Relaxed structures: GeSi3

Superlattices of GeSi3 and SnSi3 were built with (0001) interfaces. Each has n planes of Ge and then n of Sn, and n was varied. Each stands free: its atoms and lattice relaxed, so the two kinds of layer share one in-plane lattice. The two pure crystals are given unstrained, in the same structure.

SnGeSi6 (P3m1), 1 + 1 superlattice, relaxed in PBE:
{"group": "P3m1", "cell": {"a": 3.973, "c": 13.172}, "sites": [["Ge", "1a", 0, 0, 0.7815], ["Si", "1a", 0, 0, 0.4824], ["Si", "1a", 0, 0, 0.9669], ["Si", "1c", "2/3", "1/3", 0.0238], ["Si", "1c", "2/3", "1/3", 0.2034], ["Si", "1c", "2/3", "1/3", 0.5388], ["Si", "1c", "2/3", "1/3", 0.7198], ["Sn", "1a", 0, 0, 0.2835]]}

SnGeSi6 (P3m1), 2 + 2 superlattice, relaxed in PBE:
{"group": "P3m1", "cell": {"a": 3.975, "c": 26.332}, "sites": [["Ge", "1a", 0, 0, 0.6445], ["Ge", "1a", 0, 0, 0.8868], ["Si", "1a", 0, 0, 0.2374], ["Si", "1a", 0, 0, 0.4951], ["Si", "1a", 0, 0, 0.7373], ["Si", "1a", 0, 0, 0.9795], ["Si", "1c", "2/3", "1/3", 0.0079], ["Si", "1c", "2/3", "1/3", 0.0978], ["Si", "1c", "2/3", "1/3", 0.2657], ["Si", "1c", "2/3", "1/3", 0.3556], ["Si", "1c", "2/3", "1/3", 0.5233], ["Si", "1c", "2/3", "1/3", 0.6139], ["Si", "1c", "2/3", "1/3", 0.7655], ["Si", "1c", "2/3", "1/3", 0.8561], ["Sn", "1a", 0, 0, 0.138], ["Sn", "1a", 0, 0, 0.3956]]}
